Relaxed structures: AgAlTe2

Biaxial strain was applied to AgAlTe2 in the (100) plane. Positive strain is tensile. The atoms and the rest of the lattice relaxed, so that the only stress is the imposed one.

AgAlTe2 (I-42d), relaxed in HSE06 (VASP):
{"group": "I-42d", "cell": {"a": 6.38, "c": 12.101}, "sites": [["Ag", "4a", 0, 0, 0], ["Al", "4b", 0, 0, 0.5], ["Te", "8d", 0.2264, 0.75, 0.625]]}

AgAlTe2 (I-42d), -3% biaxial strain in the (100) plane, relaxed in HSE06 (VASP):
{"group": "I2_12_12_1", "cell": {"a": 6.189, "b": 6.611, "c": 11.738}, "sites": [["Ag", "4c", 0, 0.25, 0.6218], ["Al", "4c", 0, 0.25, 0.1271], ["Te", "4a", 0.2303, 0.5, 0.25], ["Te", "4b", 0.25, 0.0266, 0]]}

AgAlTe2 (I-42d), -3% biaxial strain in the (100) plane, relaxed in PBEsol (GPAW):
{"group": "I2_12_12_1", "cell": {"a": 6.085, "b": 6.514, "c": 11.749}, "sites": [["Ag", "4c", 0, 0.25, 0.6225], ["Al", "4c", 0, 0.25, 0.1269], ["Te", "4a", 0.2385, 0.5, 0.25], ["Te", "4b", 0.25, 0.0181, 0]]}

AgAlTe2 (I-42d), -3% biaxial strain in the (100) plane, relaxed in r2SCAN (VASP):
{"group": "I2_12_12_1", "cell": {"a": 6.179, "b": 6.606, "c": 11.737}, "sites": [["Ag", "4c", 0, 0.25, 0.6218], ["Al", "4c", 0, 0.25, 0.1271], ["Te", "4a", 0.2321, 0.5, 0.25], ["Te", "4b", 0.25, 0.0249, 0]]}

AgAlTe2 (I-42d), -1.5% biaxial strain in the (100) plane, relaxed in HSE06 (VASP):
{"group": "I2_12_12_1", "cell": {"a": 6.284, "b": 6.496, "c": 11.919}, "sites": [["Ag", "4c", 0, 0.25, 0.6235], ["Al", "4c", 0, 0.25, 0.126], ["Te", "4a", 0.2283, 0.5, 0.25], ["Te", "4b", 0.25, 0.025, 0]]}

AgAlTe2 (I-42d), -1.5% biaxial strain in the (100) plane, relaxed in PBEsol (GPAW):
{"group": "I2_12_12_1", "cell": {"a": 6.179, "b": 6.394, "c": 11.931}, "sites": [["Ag", "4c", 0, 0.25, 0.6239], ["Al", "4c", 0, 0.25, 0.1258], ["Te", "4a", 0.2367, 0.5, 0.25], ["Te", "4b", 0.25, 0.0163, 0]]}

AgAlTe2 (I-42d), -1.5% biaxial strain in the (100) plane, relaxed in r2SCAN (VASP):
{"group": "I2_12_12_1", "cell": {"a": 6.274, "b": 6.488, "c": 11.918}, "sites": [["Ag", "4c", 0, 0.25, 0.6235], ["Al", "4c", 0, 0.25, 0.126], ["Te", "4a", 0.2301, 0.5, 0.25], ["Te", "4b", 0.25, 0.0231, 0]]}

AgAlTe2 (I-42d), +1.5% biaxial strain in the (100) plane, relaxed in HSE06 (VASP):
{"group": "I2_12_12_1", "cell": {"a": 6.264, "b": 6.476, "c": 12.282}, "sites": [["Ag", "4c", 0, 0.25, 0.6238], ["Al", "4c", 0, 0.25, 0.1258], ["Te", "4a", 0.2277, 0, 0.25], ["Te", "4b", 0.25, 0.4748, 0]]}

AgAlTe2 (I-42d), +1.5% biaxial strain in the (100) plane, relaxed in PBEsol (GPAW):
{"group": "I2_12_12_1", "cell": {"a": 6.151, "b": 6.367, "c": 12.294}, "sites": [["Ag", "4c", 0, 0.25, 0.6242], ["Al", "4c", 0, 0.25, 0.1257], ["Te", "4a", 0.2366, 0, 0.25], ["Te", "4b", 0.25, 0.4841, 0]]}

AgAlTe2 (I-42d), +1.5% biaxial strain in the (100) plane, relaxed in r2SCAN (VASP):
{"group": "I2_12_12_1", "cell": {"a": 6.25, "b": 6.465, "c": 12.281}, "sites": [["Ag", "4c", 0, 0.25, 0.6238], ["Al", "4c", 0, 0.25, 0.1258], ["Te", "4a", 0.2297, 0, 0.25], ["Te", "4b", 0.25, 0.4769, 0]]}

AgAlTe2 (I-42d), +3% biaxial strain in the (100) plane, relaxed in HSE06 (VASP):
{"group": "I2_12_12_1", "cell": {"a": 6.148, "b": 6.572, "c": 12.464}, "sites": [["Ag", "4c", 0, 0.25, 0.6229], ["Al", "4c", 0, 0.25, 0.1264], ["Te", "4a", 0.2287, 0, 0.25], ["Te", "4b", 0.25, 0.4734, 0]]}

AgAlTe2 (I-42d), +3% biaxial strain in the (100) plane, relaxed in PBEsol (GPAW):
{"group": "I2_12_12_1", "cell": {"a": 6.028, "b": 6.461, "c": 12.476}, "sites": [["Ag", "4c", 0, 0.25, 0.6234], ["Al", "4c", 0, 0.25, 0.1262], ["Te", "4a", 0.2378, 0, 0.25], ["Te", "4b", 0.25, 0.483, 0]]}

AgAlTe2 (I-42d), +3% biaxial strain in the (100) plane, relaxed in r2SCAN (VASP):
{"group": "I2_12_12_1", "cell": {"a": 6.129, "b": 6.561, "c": 12.463}, "sites": [["Ag", "4c", 0, 0.25, 0.6228], ["Al", "4c", 0, 0.25, 0.1265], ["Te", "4a", 0.2309, 0, 0.25], ["Te", "4b", 0.25, 0.4756, 0]]}

AgAlTe2 (I-42d), +3% biaxial strain in the (100) plane, other dimensions held, relaxed in HSE06 (VASP):
{"group": "I2_12_12_1", "cell": {"a": 6.38, "b": 6.572, "c": 12.464}, "sites": [["Ag", "4c", 0, 0.25, 0.6242], ["Al", "4c", 0, 0.25, 0.1256], ["Te", "4a", 0.2249, 0, 0.25], ["Te", "4b", 0.25, 0.4725, 0]]}

AgAlTe2 (I-42d), +3% biaxial strain in the (100) plane, other dimensions held, relaxed in PBEsol (GPAW):
{"group": "I2_12_12_1", "cell": {"a": 6.273, "b": 6.461, "c": 12.476}, "sites": [["Ag", "4c", 0, 0.25, 0.6244], ["Al", "4c", 0, 0.25, 0.1255], ["Te", "4a", 0.2351, 0, 0.25], ["Te", "4b", 0.25, 0.483, 0]]}

AgAlTe2 (I-42d), +3% biaxial strain in the (100) plane, other dimensions held, relaxed in r2SCAN (VASP):
{"group": "I2_12_12_1", "cell": {"a": 6.37, "b": 6.561, "c": 12.463}, "sites": [["Ag", "4c", 0, 0.25, 0.6243], ["Al", "4c", 0, 0.25, 0.1256], ["Te", "4a", 0.2273, 0, 0.25], ["Te", "4b", 0.25, 0.475, 0]]}
